Relaxed structures: TaW2MoN4

The amount of C in TaW2MoN4 was varied, by putting it in place of one N atom (next to 2 Ta and 4 W) in cells of 24, 16 and 8 atoms. In each cell the atoms and the lattice relaxed.

TaW2MoN4 (Amm2), relaxed in PBEsol (Quantum ESPRESSO):
{"group": "Amm2", "cell": {"a": 2.859, "b": 5.729, "c": 9.932}, "sites": [["Mo", "2b", 0.5, 0, 0.4969], ["N", "2a", 0, 0, 0.3315], ["N", "2a", 0, 0, 0.8324], ["N", "4d", 0, 0.249, 0.0856], ["Ta", "2b", 0.5, 0, 0.0008], ["W", "4e", 0.5, 0.2449, 0.2503]]}

C substituting for N (next to 2 Ta and 4 W) in TaW2MoN4 (Amm2), 8.33% C, relaxed in r2SCAN (VASP):
24
Lattice="-2.8691 -5.7777 0 2.8679 -2.8883 5.0105 -2.8679 2.8883 5.0105" pbc="T T T"
N -2.868 -4.339 0.871
N -0.001 -1.439 0.871
W -1.424 -7.206 2.515
W -1.434 -4.357 2.511
W -1.436 -1.42 2.511
W -1.445 1.429 2.515
N -2.871 -2.889 3.335
N 0.002 -2.889 3.335
N 0 0 3.325
Mo -1.432 -5.772 4.974
Ta -4.309 -2.888 5.019
Ta -1.435 -2.889 5.02
Ta 1.44 -2.89 5.019
Mo -1.437 -0.005 4.974
N -2.865 -4.323 5.857
N -0.003 -4.334 5.866
N -0.004 -1.455 5.857
N -2.867 -1.444 5.866
W -1.445 -4.324 7.517
W -1.424 -1.454 7.517
N -2.861 -2.878 8.324
N -0.008 -2.899 8.324
C 0 0 8.329
Mo -1.435 -2.889 10.001

C substituting for N (next to 2 Ta and 4 W) in TaW2MoN4 (Amm2), 8.33% C, relaxed in PBEsol (Quantum ESPRESSO):
24
Lattice="-2.851 -5.7427 0 2.8494 -2.8706 4.978 -2.8494 2.8706 4.978" pbc="T T T"
N -2.851 -4.31 0.86
N 0 -1.433 0.86
W -1.418 -7.163 2.494
W -1.425 -4.328 2.492
W -1.426 -1.415 2.492
W -1.433 1.42 2.494
N -2.853 -2.871 3.311
N 0.002 -2.871 3.311
N 0 0 3.311
Mo -1.424 -5.739 4.952
Ta -4.28 -2.871 4.987
Ta -1.426 -2.871 4.985
Ta 1.429 -2.872 4.987
Mo -1.427 -0.004 4.952
N -2.848 -4.3 5.818
N -0.002 -4.31 5.825
N -2.849 -1.432 5.825
N -0.003 -1.442 5.818
W -1.433 -4.296 7.465
W -1.418 -1.447 7.465
N -2.845 -2.863 8.278
N -0.006 -2.88 8.278
C 0 0 8.273
Mo -1.426 -2.871 9.942

C substituting for N (next to 2 Ta and 4 W) in TaW2MoN4 (Amm2), 12.5% C, relaxed in r2SCAN (VASP):
16
Lattice="5.7274 0 0 0 -5.7819 0 -2.8637 2.8909 -5.0191" pbc="T T T"
Ta -1.437 -2.891 -5.011
Ta 1.437 -2.891 -5.011
N 0 -1.446 -4.176
N 0 1.446 -4.176
N 2.864 -1.449 -4.147
N 2.864 1.449 -4.147
W -1.422 -4.327 -2.503
W 1.422 -4.327 -2.503
W -1.422 -1.455 -2.503
W 1.422 -1.455 -2.503
N 0 -2.891 -1.713
N 2.864 -2.891 -1.679
C 0 0 -1.693
N 2.864 0 -1.677
Mo 1.425 -2.891 -0.03
Mo 4.302 -2.891 -0.03

C substituting for N (next to 2 Ta and 4 W) in TaW2MoN4 (Amm2), 12.5% C, relaxed in PBEsol (Quantum ESPRESSO):
16
Lattice="5.6911 0 0 0 -5.7466 0 -2.8455 2.8733 -4.9865" pbc="T T T"
Ta -1.426 -2.873 -4.978
Ta 1.426 -2.873 -4.978
N 0 -1.435 -4.147
N 2.846 -1.438 -4.126
N 0 1.435 -4.147
N 2.846 1.438 -4.126
W -1.416 -4.299 -2.491
W 1.416 -4.299 -2.491
W -1.416 -1.448 -2.491
W 1.416 -1.448 -2.491
N 0 -2.873 -1.692
N 2.846 -2.873 -1.662
C 0 0 -1.684
N 2.846 0 -1.669
Mo 1.418 -2.873 -0.021
Mo 4.273 -2.873 -0.021

C substituting for N (next to 2 Ta and 4 W) in TaW2MoN4 (Amm2), 25% C, relaxed in r2SCAN (VASP):
8
Lattice="-2.8485 0 0 0 5.8055 0 0 -2.9028 -5.0394" pbc="T T T"
Ta -1.424 2.903 -5.034
N 0 -1.45 -4.182
N 0 1.45 -4.182
W -1.424 -1.449 -2.515
W -1.424 1.449 -2.515
C 0 0 -1.7
N 0 2.903 -1.697
Mo -1.424 2.903 -0.015

C substituting for N (next to 2 Ta and 4 W) in TaW2MoN4 (Amm2), 25% C, relaxed in PBEsol (Quantum ESPRESSO):
8
Lattice="-2.8319 0 0 0 5.7686 0 0 -2.8843 -5.0061" pbc="T T T"
Ta -1.416 2.884 -4.998
N 0 -1.437 -4.156
N 0 1.437 -4.156
W -1.416 1.443 -2.502
W -1.416 4.325 -2.502
C 0 0 -1.69
N 0 2.884 -1.679
Mo -1.416 2.884 -0.01
